Computed properties of Sc3Al3P2O6 (C2/m)

Sc3Al3P2O6 was modelled from Sc3Al3N2O6 (C2/m; itself made from Al3NO3 by substitution) by replacing N by P.

Method
r2SCAN: meta-GGA DFT (our DFT code), gave the structure
G0W0@HSE06: many-body GW (VASP), at the r2SCAN geometry
PBEsol: plane-wave DFT (our DFT code), relaxed for itself

Computing times, on virtual CPUs of a shared AMD EPYC server
Method | k-points | One run
r2SCAN (our DFT code) | 5×5×5 | 56 s on 1 CPU
PBEsol (our DFT code) | 5×5×5 | 32 s on 1 CPU
r2SCAN+D3(BJ)-ATM (our DFT code) | 5×5×5 | 35 s on 1 CPU
HSE06 (VASP) | 3×3×3 | not given
DSH (our DFT code) | 3×3×3 | 71 s on 1 CPU
G0W0@HSE06 (VASP) | 3×3×3 | not given
evGW0@r2SCAN (VASP) | 3×3×3 | not given
One run is the wall time to compute the 14-atom cell from scratch, at fixed geometry with those k-points, plus any analysis of its bands, orbitals and charges, which differs between methods. One run of DSH (our DFT code) leaves out the run for its permittivity.

An atom moved by 1.2 Å as the cell relaxed, so its bonds may not be those that it was built with. The cell's proportions changed by 30% as it relaxed. The G0W0@HSE06 gap is rough, as its basis and k-mesh aren't fully converged. The formation energy's elemental references include orthorhombic P.

Structure
Monoclinic, C2/m (No. 12), with a = 10.148 Å, b = 6.449 Å, c = 6.002 Å, β = 114.6°
P 4i (0.2538, 0, 0.676)
O 8j (0.4430, 0.195, 0.241), 4i (0.1562, 0, 0.074)
Al 2d (0, 1/2, 1/2), 4e (1/4, 1/4, 0)
Sc 4i (0.0307, 0, 0.267), 2b (0, 1/2, 0)

Stability
At 0 K, r2SCAN finds it unstable, with imaginary vibration at the zone centre (down to 107i cm⁻¹).

Properties
Property | Method and value
Band gap (eV) | r2SCAN gives 1.58, G0W0@HSE06 gives 3.02, PBEsol gives 1.09
Formation energy (eV/atom) | r2SCAN gives −2.559, PBEsol gives −2.394
Volume per atom (Å³) | r2SCAN gives 12.75, PBEsol gives 12.59
Bulk modulus (GPa) | PBEsol gives 129
Harmonic-mean electron mass (m_e) | r2SCAN gives 1.900

In r2SCAN the conduction edge is mainly Sc d. The self-consistent evGW0@r2SCAN in the program VASP gives a band gap of 3.14 eV.